Relaxed structures: MoCl3

Sheets with different numbers of (001) layers were taken from layered MoCl3, stacked as in the bulk. Each sheet stands free in vacuum, and its atoms and in-plane lattice relaxed.

MoCl3 (C2/m), spin-polarized, relaxed in rev-vdW-DF2 (VASP):
{"group": "C2/m", "cell": {"a": 6.089, "b": 9.62, "c": 6.306, "beta": 106.88}, "sites": [["Cl", "4i", 0.2451, 0.5, 0.7183], ["Cl", "8j", 0.2368, 0.3302, 0.2202], ["Mo", "4g", 0, 0.1337, 0]]}

A sheet of MoCl3 (C2/m), 1 layer, spin-polarized, relaxed in rev-vdW-DF2 (VASP):
8
Lattice="5.6866 0.0027 0 -2.4319 5.1404 0 0 0 16.401" pbc="T T F"
Cl 2.71 4.282 6.483
Cl 2.449 0.828 6.876
Cl -0.3 2.568 6.876
Mo 4.601 0.69 8.201
Mo -1.346 4.453 8.201
Cl 3.555 2.575 9.525
Cl 0.805 4.315 9.525
Cl 0.545 0.861 9.918

A sheet of MoCl3 (C2/m), 2 layers, spin-polarized, relaxed in rev-vdW-DF2 (VASP):
16
Lattice="5.6878 -0.0002 0 -2.435 5.1402 0 0 0 22.436" pbc="T T F"
Cl 2.689 4.249 6.453
Cl 2.431 0.801 6.847
Cl -0.317 2.54 6.847
Mo 4.585 0.66 8.17
Mo -1.367 4.426 8.17
Cl 3.543 2.545 9.502
Cl 0.784 4.292 9.502
Cl 0.532 0.84 9.879
Cl 1.743 2.755 12.557
Cl 4.419 1.049 12.934
Cl -0.944 4.443 12.934
Mo 3.378 2.935 14.266
Mo 1.207 4.309 14.266
Cl 2.592 1.055 15.589
Cl -0.156 2.794 15.589
Cl 2.839 4.486 15.983
